Crystal record: K4Au4SnGe (C2)

This crystal was built from K2Au2Pb (C2/c) by replacing 50% of the Pb by Sn in an ordered pattern, then replacing Pb by Ge.

Method
r2SCAN: meta-GGA DFT (VASP), gave the structure
PBEsol: plane-wave DFT (VASP), relaxed for itself
PET-MAD-S 1.6: machine-learned potential, relaxed for itself

Computing times, on virtual CPUs of a shared Intel Xeon server
Method | k-points | One run
r2SCAN (VASP) | 6×6×4 | not given
r2SCAN (GPAW) | 6×6×4 | 6.5 min on 8 CPUs
PBEsol (VASP) | 6×6×4 | not given
MS-PBEl (VASP) | 6×6×4 | not given
HSE06 (VASP) | 6×6×4 | not given
PET-MAD-S 1.6 | n/a | under 1 s on 1 CPU
One run is the wall time to compute the 10-atom cell from scratch, at fixed geometry with those k-points, plus any analysis of its bands, orbitals and charges, which differs between methods. HSE06 (VASP) takes its exact exchange from every second k-point along each axis.

The density of states is a broadened average over interpolated bands, and can be 20% or more from the value at the Fermi level itself.

Structure
The crystal is monoclinic (C2). Its primitive cell in POSCAR format:
K4Au4SnGe
1.0
5.3976 -3.3563 0.0343
5.3976 3.3563 0.0343
-1.4707 0 7.8286
K Au Sn Ge
4 4 1 1
Direct
0.0242 0.2725 0.1349
0.9817 0.7281 0.8692
0.7275 0.9758 0.3651
0.2719 0.0183 0.6308
0.7795 0.4841 0.515
0.2189 0.5077 0.5126
0.5159 0.2205 0.985
0.4923 0.7811 0.9874
0.4161 0.5839 0.25
0.5719 0.4281 0.75

Stability
At 0 K, PET-MAD-S 1.6 finds a vibration that is very soft or unstable.

Properties
Method | Formation energy (eV/atom) | Volume per atom (Å³) | Bulk modulus (GPa) | Density of states at E_F (states/eV per atom)
r2SCAN | −0.331 | 28.40 | n/a | 0.23
PBEsol | −0.254 | 27.79 | n/a | 0.25
PET-MAD-S 1.6 | −0.314 | 28.10 | 28 | n/a

It has no band gap in r2SCAN. It has none in HSE06 either.